Monoclinic CdZn2OTe2 from first principles

This crystal was built from CdZn2STe2 (Cm; itself made from ZnTe by substitution) by replacing S by O.

How was it computed?
The DFT code relaxed the cell in r2SCAN, with the DFT code's soft PAW datasets, plane waves to 500 eV, Gaussian smearing of 0.1 eV. A copy was also relaxed with PBEsol and the machine-learned potential MACE-MPA-0.

Computing times, on virtual CPUs of a shared Intel Xeon (Granite Rapids) server
Method | k-points | One run
r2SCAN | 10×10×7 | 2.6 min on 4 CPUs
PBEsol | 10×10×7 | 3.3 min on 2 CPUs
r2SCAN+rVV10 | 10×10×7 | 4.8 min on 1 CPU
MACE-MPA-0 | n/a | under 1 s on 1 CPU
One run is the wall time to compute the 6-atom cell from scratch, at fixed geometry with those k-points, plus any analysis of its bands, orbitals and charges, which differs between methods.

A machine-learned potential finds that this structure, once disturbed, distorts and gains at least 43 meV per atom. The density of states is a broadened average over interpolated bands, and can be 20% or more from the value at the Fermi level itself.

What does the calculation predict?
Formation energy (eV/atom): r2SCAN gives −0.692, PBEsol gives −0.550, MACE-MPA-0 gives −0.653
Volume per atom (Å³): r2SCAN gives 23.32, PBEsol gives 22.78, MACE-MPA-0 gives 23.92
Density of states at E_F (states/eV per atom): r2SCAN gives 0.04, PBEsol gives 0.06
Highest phonon at Γ (cm⁻¹): r2SCAN gives 475, PBEsol gives 465, MACE-MPA-0 gives 438

It has no band gap in r2SCAN, and the states at the Fermi level are mainly Te p.

What is known of its stability?
At 0 K, r2SCAN finds it unstable, with imaginary vibration at the zone centre (down to 79i cm⁻¹).

Where are the atoms?
Monoclinic, Cm (No. 8), with a = 13.558 Å, b = 4.056 Å, c = 5.479 Å, β = 111.7°
O 2a (0.1568, 0, 0.390)
Zn 2a (0.0322, 0, 0.483), 2a (0.6615, 0, 0.241)
Cd 2a (0.3019, 0, 0.747)
Te 2a (0.5147, 0, 0.766), 2a (0.8330, 0, 0.124)